Computed properties of TaTiV2Si8 (C222)

TaTiV2Si8 was modelled from TiVSi4 (F222; itself made from TiSi2 by substitution) by replacing 50% of the Ti by Ta in an ordered pattern.

Method
We optimised the atoms and lattice with plane-wave PBE in VASP, keeping the symmetry. For comparison we relaxed it with the machine-learned potential PET-OMat-S and r2SCAN (VASP).

Computing times, on virtual CPUs of a shared server
Method | k-points | One run
PBE (VASP) | 7×6×6 | 4.9 min on 1 CPU
r2SCAN (VASP) | 7×6×6 | 2.7 min on 4 CPUs
PET-OMat-S | n/a | under 1 s on 1 CPU
One run is the wall time to compute the 12-atom cell from scratch, at fixed geometry with those k-points, plus any analysis of its bands, orbitals and charges, which differs between methods.

The density of states is a broadened average over interpolated bands, and can be 20% or more from the value at the Fermi level itself.

Structure
The crystal is orthorhombic (C222). Its primitive cell in JSON:
{"lattice_angstrom": [[4.6866, 0.0, 0.0], [0.0, 4.0981, -4.2612], [0.0, 4.0981, 4.2612]], "species": ["Si", "Si", "Si", "Si", "Si", "Si", "Si", "Si", "Ta", "Ti", "V", "V"], "fractional": [[0.5, 0.3427, 0.3427], [0.0, 0.8371, 0.8371], [0.5, 0.6573, 0.6573], [0.0, 0.1629, 0.1629], [0.245, 0.84, 0.3448], [0.755, 0.3448, 0.84], [0.245, 0.16, 0.6552], [0.755, 0.6552, 0.16], [0.5, 0.0, 0.0], [0.0, 0.5, 0.5], [0.7486, 0.0, 0.5], [0.2514, 0.5, 0.0]]}

Properties
Property | PBE | PET-OMat-S | r2SCAN
Formation energy (eV/atom) | −0.463 | −0.487 | −0.429
Volume per atom (Å³) | 13.64 | 13.67 | 13.40
Bulk modulus (GPa) | n/a | 167 | n/a
Density of states within 0.4 eV of E_F (states/eV per atom) | 0.40 | n/a | 0.36

It has no band gap in PBE.

Stability
At 0 K, PET-OMat-S finds no imaginary vibration in a supercell of 24 atoms.